Relaxed structures: SnGe3S2Te2

In SnGe3S2Te2, one S atom in 8 (5-fold site) was replaced by N, P or Se. All runs used one cell of 32 atoms, in which the atoms and the lattice relaxed.

SnGe3S2Te2 (Pm), relaxed in r2SCAN:
{"group": "Pm", "cell": {"a": 6.2, "b": 4.031, "c": 8.819, "beta": 100.21}, "sites": [["Ge", "1a", 0.0017, 0, 0.9588], ["Ge", "1a", 0.0211, 0, 0.4991], ["Ge", "1b", 0.5982, 0.5, 0.7616], ["S", "1a", 0.3836, 0, 0.03], ["S", "1b", 0.9932, 0.5, 0.7828], ["Sn", "1b", 0.441, 0.5, 0.2302], ["Te", "1a", 0.5217, 0, 0.5432], ["Te", "1b", 0.9555, 0.5, 0.2784]]}

SnGe3S2Te2 (Pm), relaxed in HSE06:
{"group": "Pm", "cell": {"a": 6.203, "b": 4.025, "c": 8.736, "beta": 99.92}, "sites": [["Ge", "1a", 0.001, 0, 0.9585], ["Ge", "1a", 0.0197, 0, 0.5006], ["Ge", "1b", 0.6018, 0.5, 0.7639], ["S", "1a", 0.3814, 0, 0.029], ["S", "1b", 0.995, 0.5, 0.7802], ["Sn", "1b", 0.4396, 0.5, 0.2305], ["Te", "1a", 0.5223, 0, 0.5441], ["Te", "1b", 0.9552, 0.5, 0.2773]]}

N substituting for S (5-fold site) in SnGe3S2Te2 (Pm), 1 in 8, relaxed in r2SCAN:
32
Lattice="4.8595 0 8.2112 -6.1293 8.1559 0.4785 -6.1293 -8.1559 0.4785" pbc="T T T"
S -3.988 -4.23 0.482
S -3.647 0.015 0.521
S -3.647 4.063 0.521
S -10.117 0.152 0.96
Sn -3.585 -6.117 2.199
Sn -3.738 -2.188 2.178
Sn -3.504 2.039 2.236
Sn -3.738 6.266 2.178
Te -0.497 2.039 2.336
Te -0.651 -2.149 2.51
Te -6.62 2.039 2.803
Te -6.78 -1.929 2.988
Ge -0.444 -0.224 4.527
Te 2.447 -0.075 4.547
Ge -6.538 0.08 4.794
Ge -6.538 3.998 4.794
Te -3.698 0.012 4.872
Te -3.698 4.066 4.872
Te -3.683 -4.003 5.025
Ge -6.573 -3.854 5.005
S -0.778 -1.736 6.503
S -0.778 5.814 6.503
Ge -3.459 2.039 6.739
S -1.038 2.039 6.681
Ge -3.142 -1.986 6.812
Ge -3.142 6.064 6.812
Ge -3.717 -6.117 6.96
N -1.901 -6.117 7.562
Ge -1.062 0.043 8.176
Ge -1.062 4.034 8.176
Ge -1.584 -7.725 8.531
Ge -1.584 -4.509 8.531

N substituting for S (5-fold site) in SnGe3S2Te2 (Pm), 1 in 8, relaxed in PBEsol:
32
Lattice="5.0212 0 7.8498 -6.0301 8.0676 0.278 -6.0301 -8.0676 0.278" pbc="T T T"
S -3.893 -4.195 0.193
S -3.521 0.057 0.304
S -3.521 3.977 0.304
S -9.923 0.162 0.471
Sn -3.595 -2.146 1.895
Sn -3.595 6.179 1.895
Sn -3.516 -6.051 1.979
Sn -3.463 2.017 2.133
Te -0.558 -2.126 2.192
Te -0.501 2.017 2.23
Te -6.526 2.017 2.439
Te -6.588 -1.908 2.47
Ge -0.408 -0.194 4.242
Te 2.559 -0.079 4.299
Ge -6.426 -0.011 4.434
Ge -6.426 4.045 4.434
Ge -6.438 -3.84 4.52
Te -3.474 -0.048 4.545
Te -3.474 4.082 4.545
Te -3.472 -3.955 4.577
S -0.551 -1.852 6.115
S -0.692 2.017 6.127
Ge -3.51 -6.051 6.443
S -6.581 -2.181 6.393
Ge -3.133 2.017 6.371
Ge -2.909 -2.056 6.508
Ge -2.909 6.09 6.508
N -1.644 -6.051 6.927
Ge -0.816 0.079 7.727
Ge -0.816 3.954 7.727
Ge -1.305 -7.67 7.906
Ge -1.305 -4.432 7.906

N substituting for S (5-fold site) in SnGe3S2Te2 (Pm), 1 in 8, relaxed in HSE06:
32
Lattice="4.8458 0 8.2013 -6.1189 8.1546 0.482 -6.1189 -8.1546 0.482" pbc="T T T"
S -3.995 -4.239 0.521
S -3.626 0.049 0.496
S -3.626 4.028 0.496
S -10.114 0.162 1.003
Sn -3.57 -6.116 2.226
Sn -3.737 -2.187 2.191
Sn -3.492 2.039 2.214
Sn -3.737 6.265 2.191
Te -0.496 2.039 2.353
Te -0.657 -2.155 2.51
Te -6.592 2.039 2.81
Te -6.776 -1.922 2.992
Ge -0.444 -0.235 4.521
Te 2.44 -0.098 4.524
Ge -6.522 0.071 4.798
Ge -6.522 4.006 4.798
Te -3.688 0.022 4.854
Te -3.688 4.055 4.854
Te -3.679 -3.98 5.006
Ge -6.563 -3.842 5.003
S -0.777 -1.734 6.491
S -0.777 5.812 6.491
S -1.033 2.039 6.64
Ge -3.446 2.039 6.726
Ge -3.14 -1.968 6.791
Ge -3.14 6.046 6.791
Ge -3.735 -6.116 6.966
N -1.94 -6.116 7.597
Ge -1.056 0.064 8.153
Ge -1.056 4.014 8.153
Ge -1.608 -7.724 8.56
Ge -1.608 -4.508 8.56

P substituting for S (5-fold site) in SnGe3S2Te2 (Pm), 1 in 8, relaxed in r2SCAN:
32
Lattice="5.0167 0 8.3634 -6.1393 8.0211 0.3591 -6.1393 -8.0211 0.3591" pbc="T T T"
S -3.68 -4.004 0.447
S -3.787 0.014 0.467
S -3.787 3.996 0.467
S -9.819 -0.006 0.806
Sn -3.603 -6.016 2.176
Sn -3.627 -2.006 2.197
Sn -3.629 2.005 2.2
Sn -3.627 6.017 2.197
Te -0.556 2.005 2.4
Te -0.578 -2.001 2.467
Te -6.717 -2.009 2.827
Te -6.705 2.005 2.839
Ge -0.405 0.002 4.339
Te 2.491 -0.007 4.516
Ge -6.545 -4.013 4.698
Ge -6.568 0.072 4.846
Ge -6.568 3.939 4.846
Te -3.649 -4.004 4.875
Te -3.673 -0.002 4.958
Te -3.673 4.013 4.958
P -0.851 -6.016 6.617
Ge -3.28 -6.016 6.72
Ge -3.371 -2.039 6.806
S -0.955 -2.031 6.8
Ge -3.522 2.005 6.849
Ge -3.371 6.05 6.806
S -0.955 6.042 6.8
S -1.091 2.005 6.958
Ge -0.97 -4.109 8.268
Ge -1.087 -0.033 8.431
Ge -1.087 4.044 8.431
Ge -7.109 0.099 8.627

P substituting for S (5-fold site) in SnGe3S2Te2 (Pm), 1 in 8, relaxed in PBEsol:
32
Lattice="5.2396 0 8.1548 -5.9552 8.0189 0.0761 -5.9552 -8.0189 0.0761" pbc="T T T"
S -3.393 -4.024 0.132
S -3.508 0.021 0.132
S -3.508 3.989 0.132
S -9.348 0.015 0.208
Sn -3.332 -6.014 1.929
Sn -3.363 -1.993 1.906
Sn -3.351 2.005 1.906
Sn -3.363 6.003 1.906
Te -0.394 2.005 2.241
Te -0.412 -1.994 2.277
Te -6.367 -2.015 2.353
Te -6.349 2.005 2.35
Ge -0.338 -0.02 4.245
Ge -0.338 4.029 4.245
Ge -0.324 -4.057 4.326
Ge -6.28 0.048 4.402
Te 2.581 0.005 4.381
Te -3.374 -4.014 4.457
Te -3.388 -0.016 4.46
Te -3.388 4.025 4.46
Ge -3.003 -6.014 6.344
P -0.53 -6.014 6.263
Ge -3.099 -2.02 6.374
S -0.65 -2.013 6.361
Ge -3.363 2.005 6.382
Ge -3.099 6.029 6.374
S -0.65 6.023 6.361
S -0.856 2.005 6.492
Ge -0.543 -4.109 7.93
Ge -0.663 0 8.031
Ge -6.498 0.1 8.006
Ge -0.663 4.009 8.031

P substituting for S (5-fold site) in SnGe3S2Te2 (Pm), 1 in 8, relaxed in HSE06:
32
Lattice="5.0183 0 8.3163 -6.1285 8 0.3494 -6.1285 -8 0.3494" pbc="T T T"
S -3.673 -3.992 0.436
S -3.796 0.019 0.455
S -3.796 3.981 0.455
S -9.801 -0.008 0.785
Sn -3.588 -6 2.161
Sn -3.619 -1.996 2.183
Sn -3.616 2 2.184
Sn -3.619 5.996 2.183
Te -0.564 -1.991 2.446
Te -0.534 2 2.367
Te -6.693 -2.009 2.796
Te -6.673 2 2.802
Ge -0.401 0.004 4.323
Te 2.489 -0.006 4.496
Ge -6.529 -4.004 4.673
Te -3.64 -3.994 4.845
Ge -6.55 0.063 4.815
Ge -6.55 3.937 4.815
Te -3.671 -0.005 4.924
Te -3.671 4.005 4.924
P -0.809 -6 6.556
Ge -3.237 -6 6.685
S -0.93 -2.014 6.724
S -0.93 6.014 6.724
Ge -3.337 -2.034 6.774
Ge -3.564 2 6.813
Ge -3.337 6.034 6.774
S -1.124 2 6.913
Ge -0.959 -4.094 8.212
Ge -1.093 -0.031 8.385
Ge -1.093 4.031 8.385
Ge -7.087 0.094 8.561

Se substituting for S (5-fold site) in SnGe3S2Te2 (Pm), 1 in 8, relaxed in r2SCAN:
32
Lattice="5.0944 0 8.4367 -6.1978 8.0824 0.3426 -6.1978 -8.0824 0.3426" pbc="T T T"
S -3.833 -3.995 0.494
S -3.858 0.021 0.468
S -3.858 4.02 0.468
S -10.031 -0.046 0.837
Sn -3.703 -6.062 2.195
Sn -3.688 -1.99 2.216
Sn -3.701 2.021 2.206
Sn -3.688 6.031 2.216
Te -0.562 -2.013 2.441
Te -0.561 2.021 2.45
Te -6.76 -2.029 2.783
Te -6.759 2.021 2.83
Ge -0.372 0 4.349
Te 2.596 -0.012 4.554
Ge -6.57 -4.041 4.692
Ge -6.575 -0.001 4.724
Ge -6.575 4.043 4.724
Te -3.602 -4.029 4.897
Te -3.605 0.008 4.956
Te -3.605 4.033 4.956
Ge -3.388 -6.062 6.764
Se -0.839 -6.062 6.788
Ge -3.375 -2.027 6.818
Ge -3.368 2.021 6.844
Ge -3.375 6.068 6.818
S -0.946 -1.994 6.9
S -0.942 2.021 6.895
S -0.946 6.036 6.9
Ge -1.061 0.023 8.448
Ge -1.061 4.019 8.448
Ge -1.033 -3.962 8.455
Ge -7.231 -0.079 8.797

Se substituting for S (5-fold site) in SnGe3S2Te2 (Pm), 1 in 8, relaxed in PBEsol:
32
Lattice="5.3172 0 8.159 -6.0195 8.1078 0.06 -6.0195 -8.1078 0.06" pbc="T T T"
S -3.542 0.019 0.132
S -3.542 4.035 0.132
S -3.546 -4.01 0.166
S -9.566 -0.044 0.226
Sn -3.427 -6.081 1.902
Sn -3.411 -2.001 1.926
Sn -3.424 2.027 1.916
Sn -3.411 6.055 1.926
Te -0.423 -2.035 2.239
Te -0.428 2.027 2.241
Te -6.442 -2.019 2.299
Te -6.448 2.027 2.317
Ge -0.31 -4.068 4.229
Ge -0.309 0.001 4.201
Ge -0.309 4.053 4.201
Ge -6.329 0.014 4.289
Te -3.396 -4.04 4.436
Te 2.624 -0.014 4.376
Te -3.387 0.015 4.485
Te -3.387 4.039 4.485
Ge -3.221 -6.081 6.334
Se -0.615 -6.081 6.341
S -0.59 2.027 6.338
Ge -3.105 -2.027 6.363
S -0.631 -2.011 6.365
Ge -3.062 2.027 6.382
Ge -3.105 6.081 6.363
S -0.631 6.065 6.365
Ge -0.588 -3.958 8.025
Ge -0.581 0.016 7.961
Ge -0.581 4.038 7.961
Ge -6.607 -0.096 8.085

Se substituting for S (5-fold site) in SnGe3S2Te2 (Pm), 1 in 8, relaxed in HSE06:
32
Lattice="5.1277 0 8.3911 -6.2001 8.0711 0.3176 -6.2001 -8.0711 0.3176" pbc="T T T"
S -3.877 0.023 0.441
S -3.877 4.013 0.441
S -3.848 -3.989 0.467
S -10.048 -0.047 0.784
Sn -3.711 -6.053 2.165
Sn -3.696 -1.987 2.185
Sn -3.711 2.018 2.176
Sn -3.696 6.022 2.185
Te -0.547 -2.008 2.415
Te -0.544 2.018 2.426
Te -6.747 -2.028 2.733
Te -6.745 2.018 2.784
Ge -0.356 0.001 4.329
Te 2.62 -0.011 4.535
Ge -6.556 -4.036 4.647
Ge -6.56 -0.001 4.681
Ge -6.56 4.037 4.681
Te -3.58 -4.025 4.852
Te -3.585 0.009 4.911
Te -3.585 4.027 4.911
Ge -3.34 -6.053 6.716
Se -0.793 -6.053 6.708
Ge -3.339 -2.024 6.769
S -0.915 -1.991 6.825
Ge -3.339 2.018 6.796
S -0.914 2.018 6.819
S -0.915 6.026 6.825
Ge -3.339 6.06 6.769
Ge -1.009 -3.954 8.385
Ge -1.041 0.024 8.378
Ge -1.041 4.012 8.378
Ge -7.209 -0.081 8.702
